Crystal record: RuCoAl2 (I4mm)

RuCoAl2 was modelled from RuFeAl2 (P4/mmm; itself made from FeAl by substitution) by replacing Fe by Co, then rearranging the Co and Ru atoms into a pattern of space group I4mm.

The geometry is from PBEsol (VASP, 450 eV cutoff) under symmetry constraints. Values from the machine-learned potential MACE-MPA-0 follow a separate relaxation.

Computing times, on virtual CPUs of a shared server
Method | k-points | One run
PBEsol (VASP) | 6×6×6 | 2.9 min on 4 CPUs
MACE-MPA-0 | n/a | under 1 s on 1 CPU
One run is the wall time to compute the 16-atom cell from scratch, at fixed geometry with those k-points, plus any analysis of its bands, orbitals and charges, which differs between methods.

The density of states is a broadened average over interpolated bands, and can be 20% or more from the value at the Fermi level itself. The properties listed below are for a state with no moment on Co.

The crystal is tetragonal (I4mm). Its primitive cell in extended XYZ format, in Å:
16
Lattice="0 5.8147 0 -5.8147 0 0 2.9074 2.9074 5.8151" pbc="T T T"
Al -0.002 5.812 4.435
Al -2.905 5.812 4.435
Al -0.002 2.91 4.435
Al -2.905 2.91 4.435
Al 0.029 5.843 1.474
Al -2.936 5.843 1.474
Al 0.029 2.879 1.474
Al -2.936 2.879 1.474
Co -4.361 1.454 0.06
Co -1.454 1.454 0.046
Co -4.361 4.361 0.046
Co 1.454 7.268 2.937
Ru -1.454 4.361 0.037
Ru -1.454 7.268 2.954
Ru 1.454 4.361 2.954
Ru -1.454 4.361 2.967

Property | Method and value
Formation energy (eV/atom) | PBEsol gives −0.633, MACE-MPA-0 gives −0.638
Volume per atom (Å³) | PBEsol gives 12.29, MACE-MPA-0 gives 12.67
Bulk modulus (GPa) | MACE-MPA-0 gives 190
Density of states within 0.4 eV of E_F (states/eV per atom) | PBEsol gives 0.53

It has no band gap in PBEsol, and the states at the Fermi level are mainly Co d and Ru d.

At 0 K, MACE-MPA-0 finds no imaginary vibration in a supercell of 64 atoms. In PBEsol another ordering, of space group P4/mmm, lies 3 meV/atom lower.